Relaxed structures: LiMg2

A uniaxial stress strained LiMg2 along [11-20]. Positive strain is tensile. The atoms and the rest of the lattice relaxed, so that the only stress is the imposed one.

LiMg2 (P-3m1), +0.75% uniaxial strain along [11-20], relaxed in PBEsol (VASP):
{"group": "C2/m", "cell": {"a": 5.433, "b": 3.171, "c": 15.129, "beta": 90.0}, "sites": [["Li", "4i", 0.1705, 0.5, 0.4195], ["Mg", "4i", 0.1677, 0.5, 0.7425], ["Mg", "4i", 0.168, 0.5, 0.0861]]}

LiMg2 (P-3m1), +1.5% uniaxial strain along [11-20], relaxed in PBEsol (VASP):
{"group": "C2/m", "cell": {"a": 5.404, "b": 3.195, "c": 15.114, "beta": 90.08}, "sites": [["Li", "4i", 0.1757, 0.5, 0.5807], ["Mg", "4i", 0.1692, 0.5, 0.2571], ["Mg", "4i", 0.1698, 0.5, 0.9141]]}

LiMg2 (P-3m1), +2.25% uniaxial strain along [11-20], relaxed in PBEsol (VASP):
{"group": "C2/m", "cell": {"a": 5.356, "b": 3.219, "c": 15.12, "beta": 90.62}, "sites": [["Li", "4i", 0.1798, 0.5, 0.581], ["Mg", "4i", 0.1711, 0.5, 0.9144], ["Mg", "4i", 0.1752, 0.5, 0.2567]]}

LiMg2 (P-3m1), +2.25% uniaxial strain along [11-20], other dimensions held, relaxed in PBEsol (VASP):
{"group": "C2/m", "cell": {"a": 5.452, "b": 3.219, "c": 15.15, "beta": 90.0}, "sites": [["Li", "4i", 0.1752, 0.5, 0.5812], ["Mg", "4i", 0.1683, 0.5, 0.2566], ["Mg", "4i", 0.1698, 0.5, 0.9142]]}
